Relaxed structures: ZrTa3Ga2

In ZrTa3Ga2, one Ta atom in 18 (next to 4 Ga, 8 Ta and 3 Zr) was replaced by Sn or Hf. All runs used one cell of 36 atoms, in which the atoms and the lattice relaxed.

ZrTa3Ga2 (Fmm2), relaxed in HSE06:
{"group": "Fmm2", "cell": {"a": 5.156, "b": 9.077, "c": 8.972}, "sites": [["Ga", "8b", 0.25, 0.25, 0.4027], ["Ta", "4a", 0, 0, 0.3131], ["Ta", "8c", 0, 0.1546, 0.6545], ["Zr", "4a", 0, 0, 0.0005]]}

ZrTa3Ga2 (Fmm2), relaxed in HSEsol:
{"group": "Fmm2", "cell": {"a": 5.122, "b": 9.009, "c": 8.898}, "sites": [["Ga", "8b", 0.25, 0.25, 0.4026], ["Ta", "4a", 0, 0, 0.3131], ["Ta", "8c", 0, 0.1548, 0.6544], ["Zr", "4a", 0, 0, 0.0008]]}

Sn substituting for Ta (next to 4 Ga, 8 Ta and 3 Zr) in ZrTa3Ga2 (Fmm2), 1 in 18, relaxed in r2SCAN:
{"group": "Amm2", "cell": {"a": 9.144, "b": 15.483, "c": 8.958}, "sites": [["Ga", "8f", 0.2418, 0.0856, 0.4286], ["Ga", "8f", 0.2489, 0.0832, 0.9308], ["Ga", "8f", 0.2517, 0.2498, 0.9308], ["Sn", "2b", 0.5, 0, 0.5195], ["Ta", "2a", 0, 0, 0.0189], ["Ta", "4c", 0.1484, 0, 0.681], ["Ta", "4c", 0.3457, 0, 0.1765], ["Ta", "4d", 0, 0.1705, 0.5201], ["Ta", "4e", 0.5, 0.164, 0.0186], ["Ta", "8f", 0.1548, 0.1688, 0.1779], ["Ta", "8f", 0.3447, 0.1677, 0.6812], ["Zr", "2a", 0, 0, 0.3314], ["Zr", "2b", 0.5, 0, 0.8409], ["Zr", "4d", 0, 0.1667, 0.8352], ["Zr", "4e", 0.5, 0.1683, 0.3308]]}

Sn substituting for Ta (next to 4 Ga, 8 Ta and 3 Zr) in ZrTa3Ga2 (Fmm2), 1 in 18, relaxed in PBEsol:
{"group": "Amm2", "cell": {"a": 9.083, "b": 15.409, "c": 8.897}, "sites": [["Ga", "8f", 0.242, 0.0855, 0.4284], ["Ga", "8f", 0.2487, 0.0832, 0.9308], ["Ga", "8f", 0.2518, 0.2499, 0.9308], ["Sn", "2b", 0.5, 0, 0.5195], ["Ta", "2a", 0, 0, 0.02], ["Ta", "4c", 0.1483, 0, 0.6807], ["Ta", "4c", 0.346, 0, 0.1767], ["Ta", "4d", 0, 0.1703, 0.5204], ["Ta", "4e", 0.5, 0.164, 0.0188], ["Ta", "8f", 0.1544, 0.1687, 0.178], ["Ta", "8f", 0.3449, 0.1675, 0.6813], ["Zr", "2a", 0, 0, 0.3312], ["Zr", "2b", 0.5, 0, 0.841], ["Zr", "4d", 0, 0.1667, 0.835], ["Zr", "4e", 0.5, 0.1682, 0.3301]]}

Sn substituting for Ta (next to 4 Ga, 8 Ta and 3 Zr) in ZrTa3Ga2 (Fmm2), 1 in 18, relaxed in HSE06:
{"group": "Amm2", "cell": {"a": 9.152, "b": 15.467, "c": 8.972}, "sites": [["Ga", "8f", 0.2415, 0.0855, 0.4284], ["Ga", "8f", 0.2489, 0.0833, 0.9305], ["Ga", "8f", 0.2519, 0.2498, 0.9305], ["Sn", "2b", 0.5, 0, 0.521], ["Ta", "2a", 0, 0, 0.0181], ["Ta", "4c", 0.1482, 0, 0.6812], ["Ta", "4c", 0.3462, 0, 0.1755], ["Ta", "4d", 0, 0.171, 0.5206], ["Ta", "4e", 0.5, 0.1635, 0.0189], ["Ta", "8f", 0.1552, 0.1692, 0.1777], ["Ta", "8f", 0.3447, 0.168, 0.6811], ["Zr", "2a", 0, 0, 0.3316], ["Zr", "2b", 0.5, 0, 0.8413], ["Zr", "4d", 0, 0.1664, 0.8358], ["Zr", "4e", 0.5, 0.1684, 0.3316]]}

Hf substituting for Ta (next to 4 Ga, 8 Ta and 3 Zr) in ZrTa3Ga2 (Fmm2), 1 in 18, relaxed in r2SCAN:
{"group": "Amm2", "cell": {"a": 9.102, "b": 15.506, "c": 8.966}, "sites": [["Ga", "8f", 0.2477, 0.0842, 0.4302], ["Ga", "8f", 0.2492, 0.0834, 0.9309], ["Ga", "8f", 0.2503, 0.2499, 0.9312], ["Hf", "2b", 0.5, 0, 0.5222], ["Ta", "2a", 0, 0, 0.0196], ["Ta", "4c", 0.1533, 0, 0.6792], ["Ta", "4c", 0.3456, 0, 0.1781], ["Ta", "4d", 0, 0.1679, 0.5188], ["Ta", "4e", 0.5, 0.1657, 0.0193], ["Ta", "8f", 0.154, 0.1672, 0.1789], ["Ta", "8f", 0.3451, 0.1671, 0.6799], ["Zr", "2a", 0, 0, 0.3316], ["Zr", "2b", 0.5, 0, 0.8362], ["Zr", "4d", 0, 0.1665, 0.8324], ["Zr", "4e", 0.5, 0.1674, 0.3309]]}

Hf substituting for Ta (next to 4 Ga, 8 Ta and 3 Zr) in ZrTa3Ga2 (Fmm2), 1 in 18, relaxed in PBEsol:
{"group": "Amm2", "cell": {"a": 9.039, "b": 15.436, "c": 8.901}, "sites": [["Ga", "8f", 0.2478, 0.0841, 0.7635], ["Ga", "8f", 0.2492, 0.0834, 0.2642], ["Ga", "8f", 0.2504, 0.2499, 0.2645], ["Hf", "2b", 0.5, 0, 0.8556], ["Ta", "2a", 0, 0, 0.3532], ["Ta", "4c", 0.153, 0, 0.0127], ["Ta", "4c", 0.3458, 0, 0.5117], ["Ta", "4d", 0, 0.1679, 0.8524], ["Ta", "4e", 0.5, 0.1657, 0.3527], ["Ta", "8f", 0.1538, 0.1672, 0.5124], ["Ta", "8f", 0.3453, 0.1671, 0.0134], ["Zr", "2a", 0, 0, 0.6646], ["Zr", "2b", 0.5, 0, 0.1694], ["Zr", "4d", 0, 0.1666, 0.1654], ["Zr", "4e", 0.5, 0.1672, 0.6639]]}

Hf substituting for Ta (next to 4 Ga, 8 Ta and 3 Zr) in ZrTa3Ga2 (Fmm2), 1 in 18, relaxed in HSE06:
{"group": "Amm2", "cell": {"a": 9.111, "b": 15.481, "c": 8.985}, "sites": [["Ga", "8f", 0.2475, 0.0842, 0.4298], ["Ga", "8f", 0.2492, 0.0834, 0.9306], ["Ga", "8f", 0.2504, 0.2498, 0.9309], ["Hf", "2b", 0.5, 0, 0.5232], ["Ta", "2a", 0, 0, 0.0202], ["Ta", "4c", 0.1533, 0, 0.679], ["Ta", "4c", 0.3456, 0, 0.1775], ["Ta", "4d", 0, 0.1682, 0.5196], ["Ta", "4e", 0.5, 0.1654, 0.0201], ["Ta", "8f", 0.1541, 0.1674, 0.1785], ["Ta", "8f", 0.345, 0.1671, 0.6797], ["Zr", "2a", 0, 0, 0.3321], ["Zr", "2b", 0.5, 0, 0.8371], ["Zr", "4d", 0, 0.1664, 0.8331], ["Zr", "4e", 0.5, 0.1676, 0.3313]]}

Hf substituting for Ta (next to 4 Ga, 8 Ta and 3 Zr) in ZrTa3Ga2 (Fmm2), 1 in 18, relaxed in HSEsol:
{"group": "Amm2", "cell": {"a": 9.04, "b": 15.38, "c": 8.911}, "sites": [["Ga", "8f", 0.2476, 0.0842, 0.4299], ["Ga", "8f", 0.2493, 0.0834, 0.9306], ["Ga", "8f", 0.2504, 0.2499, 0.9309], ["Hf", "2b", 0.5, 0, 0.5233], ["Ta", "2a", 0, 0, 0.0202], ["Ta", "4c", 0.1534, 0, 0.6791], ["Ta", "4c", 0.3453, 0, 0.1777], ["Ta", "4d", 0, 0.1681, 0.5196], ["Ta", "4e", 0.5, 0.1655, 0.02], ["Ta", "8f", 0.1543, 0.1673, 0.1787], ["Ta", "8f", 0.3448, 0.1672, 0.6798], ["Zr", "2a", 0, 0, 0.3318], ["Zr", "2b", 0.5, 0, 0.8364], ["Zr", "4d", 0, 0.1664, 0.8328], ["Zr", "4e", 0.5, 0.1674, 0.3311]]}
